Relaxed structures: SnO

Biaxial strain was applied to a sheet of SnO in its plane. Positive strain is tensile. Only the atoms relaxed in the strained cells.

A sheet of SnO, -1.6% biaxial strain in its plane, relaxed in PBEsol (VASP) (doubtful):
4
Lattice="3.7049 0 0 0 3.2951 0 0 0 15.6976" pbc="T T F"
Sn 0.155 1.648 6.496
O 2.623 0 7.156
O 0.771 1.648 8.541
Sn 2.008 0 9.201

A sheet of SnO, -0.8% biaxial strain in its plane, relaxed in PBEsol (VASP) (doubtful):
4
Lattice="3.735 0 0 0 3.3219 0 0 0 15.6976" pbc="T T F"
Sn 0.143 1.661 6.503
O 2.658 0 7.161
O 0.79 1.661 8.536
Sn 2.011 0 9.194

A sheet of SnO, +0.8% biaxial strain in its plane, relaxed in PBEsol (VASP) (doubtful):
4
Lattice="3.7952 0 0 0 3.3755 0 0 0 15.6976" pbc="T T F"
Sn 0.12 1.688 6.517
O 2.727 0 7.174
O 0.829 1.688 8.524
Sn 2.017 0 9.181

A sheet of SnO, +1.6% biaxial strain in its plane, relaxed in PBEsol (VASP) (doubtful):
4
Lattice="3.8253 0 0 0 3.4023 0 0 0 15.6976" pbc="T T F"
Sn 0.108 1.701 6.523
O 2.761 0 7.182
O 0.849 1.701 8.516
Sn 2.02 0 9.174
